Computed properties of Fe2Co7 (P-31m)

Fe2Co7 was derived from Fe2Ni7 (P-31m) by replacing Ni by Co.

We optimised the atoms and lattice with plane-wave PBEsol in VASP, keeping the symmetry. We then ran r2SCAN (Quantum ESPRESSO) and OFR2 (VASP) on the result. For comparison we relaxed it with the machine-learned potential MACE-MPA-0.

Computing times, on virtual CPUs of a shared AMD EPYC server
Method | k-points | One run
PBEsol (VASP) | 8×8×5 | not given
r2SCAN (Quantum ESPRESSO) | 8×8×5 | 8.4 min on 16 CPUs
OFR2 (VASP) | 8×8×5 | not given
MACE-MPA-0 | n/a | under 1 s on 1 CPU
PBEsol+DMFT (w2dynamics) | 10×10×6 | not given
One run is the wall time to compute the 9-atom cell from scratch, at fixed geometry with those k-points, plus any analysis of its bands, orbitals and charges, which differs between methods. DMFT's k-points and times are for primitive cells, which can have fewer atoms, and one run covers its bands and all the iterations of its loop.

OFR2 is an orbital-free form of r2SCAN, made for metals, which takes the density's Laplacian in place of the kinetic energy density. The density of states is a broadened average over interpolated bands, and can be 20% or more from the value at the Fermi level itself. Bulk Fe2Co7 was computed with parallel spins. At its relaxed geometry under PBEsol, one antiparallel start ends about 110 meV per magnetic atom higher, and no other order was tried.

data_Fe2Co7
_symmetry_space_group_name_H-M 'P-31m'
_symmetry_Int_Tables_number 162
_cell_length_a 4.266
_cell_length_b 4.266
_cell_length_c 6.039
_cell_angle_alpha 90
_cell_angle_beta 90
_cell_angle_gamma 120
loop_
_atom_site_label
_atom_site_fract_x
_atom_site_fract_y
_atom_site_fract_z
Fe1 0.3333 0.6667 0
Co1 0 0 0
Co2 0 0.3311 0.336

Property | Method and value
Formation energy (eV/atom) | PBEsol gives 0.036, MACE-MPA-0 gives 0.037
Spin moment per atom (μB) | PBEsol gives 1.80, r2SCAN gives 2.04, OFR2 gives 1.87
Volume per atom (Å³) | PBEsol gives 10.58, MACE-MPA-0 gives 11.19
Bulk modulus (GPa) | MACE-MPA-0 gives 153
Density of states at E_F (states/eV per atom) | PBEsol gives 1.06, r2SCAN gives 0.61, OFR2 gives 0.86

It has no band gap in PBEsol, and the states at the Fermi level are mainly Co d. Dynamical mean-field theory (PBEsol+DMFT in w2dynamics; U = 7.3 eV and J = 0.88 eV on Co d; U = 6.6 eV and J = 0.82 eV on Fe d) describes the paramagnet at 600 K. Such results depend on U and J. The paramagnet is a metal whose quasiparticles are damped, so its mass enhancement is rough. It has a mass enhancement of 2.3 and unscreened d moments of up to 1.5 μB.

At 0 K, MACE-MPA-0 finds no imaginary vibration in a supercell of 72 atoms. In PBEsol it is unstable against its elements.